Relaxed structures: Ga3As2Sb

In Ga3As2Sb, every Ga atom was replaced by Al or In. Each began in the structure of Ga3As2Sb, and the atoms and the lattice relaxed within its symmetry.

Ga3As2Sb (P3m1), relaxed in PBEsol (our DFT code):
{"group": "P3m1", "cell": {"a": 4.113, "c": 10.079}, "sites": [["As", "1b", "1/3", "2/3", 0.2435], ["As", "1c", "2/3", "1/3", 0.9232], ["Ga", "1a", 0, 0, 0.3204], ["Ga", "1b", "1/3", "2/3", 0.9996], ["Ga", "1c", "2/3", "1/3", 0.6807], ["Sb", "1a", 0, 0, 0.5825]]}

Ga3As2Sb (P3m1), relaxed in PBE (SIESTA):
{"group": "P3m1", "cell": {"a": 4.208, "c": 10.304}, "sites": [["As", "1b", "1/3", "2/3", 0.2437], ["As", "1c", "2/3", "1/3", 0.9228], ["Ga", "1a", 0, 0, 0.3211], ["Ga", "1b", "1/3", "2/3", 0.9996], ["Ga", "1c", "2/3", "1/3", 0.6799], ["Sb", "1a", 0, 0, 0.5829]]}

Al3As2Sb (P3m1), relaxed in PBEsol (our DFT code):
{"group": "P3m1", "cell": {"a": 4.125, "c": 10.124}, "sites": [["Al", "1a", 0, 0, 0.319], ["Al", "1b", "1/3", "2/3", 0], ["Al", "1c", "2/3", "1/3", 0.6818], ["As", "1b", "1/3", "2/3", 0.2434], ["As", "1c", "2/3", "1/3", 0.9247], ["Sb", "1a", 0, 0, 0.581]]}

Al3As2Sb (P3m1), relaxed in PBE (SIESTA):
{"group": "P3m1", "cell": {"a": 4.19, "c": 10.277}, "sites": [["Al", "1a", 0, 0, 0.3197], ["Al", "1b", "1/3", "2/3", 0], ["Al", "1c", "2/3", "1/3", 0.6811], ["As", "1b", "1/3", "2/3", 0.2434], ["As", "1c", "2/3", "1/3", 0.9241], ["Sb", "1a", 0, 0, 0.5816]]}

In3As2Sb (P3m1), relaxed in PBEsol (our DFT code):
{"group": "P3m1", "cell": {"a": 4.407, "c": 10.806}, "sites": [["As", "1b", "1/3", "2/3", 0.2442], ["As", "1c", "2/3", "1/3", 0.9237], ["In", "1a", 0, 0, 0.3207], ["In", "1b", "1/3", "2/3", 0.9996], ["In", "1c", "2/3", "1/3", 0.6803], ["Sb", "1a", 0, 0, 0.5815]]}

In3As2Sb (P3m1), relaxed in PBE (SIESTA):
{"group": "P3m1", "cell": {"a": 4.503, "c": 11.037}, "sites": [["As", "1b", "1/3", "2/3", 0.2443], ["As", "1c", "2/3", "1/3", 0.9233], ["In", "1a", 0, 0, 0.3212], ["In", "1b", "1/3", "2/3", 0.9996], ["In", "1c", "2/3", "1/3", 0.6796], ["Sb", "1a", 0, 0, 0.5819]]}

Al3As2Sb (P3m1), held on the lattice of Ga3As2Sb, relaxed in PBEsol (our DFT code):
{"group": "P3m1", "cell": {"a": 4.113, "c": 10.079}, "sites": [["Al", "1a", 0, 0, 0.3188], ["Al", "1b", "1/3", "2/3", 0], ["Al", "1c", "2/3", "1/3", 0.6819], ["As", "1b", "1/3", "2/3", 0.2435], ["As", "1c", "2/3", "1/3", 0.925], ["Sb", "1a", 0, 0, 0.5808]]}

Al3As2Sb (P3m1), held on the lattice of Ga3As2Sb, relaxed in PBE+D3(BJ) (ABINIT):
{"group": "P3m1", "cell": {"a": 4.126, "c": 10.113}, "sites": [["Al", "1a", 0, 0, 0.319], ["Al", "1b", "1/3", "2/3", 0.9999], ["Al", "1c", "2/3", "1/3", 0.6819], ["As", "1b", "1/3", "2/3", 0.2435], ["As", "1c", "2/3", "1/3", 0.9248], ["Sb", "1a", 0, 0, 0.5809]]}

Al3As2Sb (P3m1), held on the lattice of Ga3As2Sb, relaxed in PBE (SIESTA):
{"group": "P3m1", "cell": {"a": 4.209, "c": 10.309}, "sites": [["Al", "1a", 0, 0, 0.3197], ["Al", "1b", "1/3", "2/3", 0], ["Al", "1c", "2/3", "1/3", 0.6809], ["As", "1b", "1/3", "2/3", 0.2434], ["As", "1c", "2/3", "1/3", 0.924], ["Sb", "1a", 0, 0, 0.5819]]}
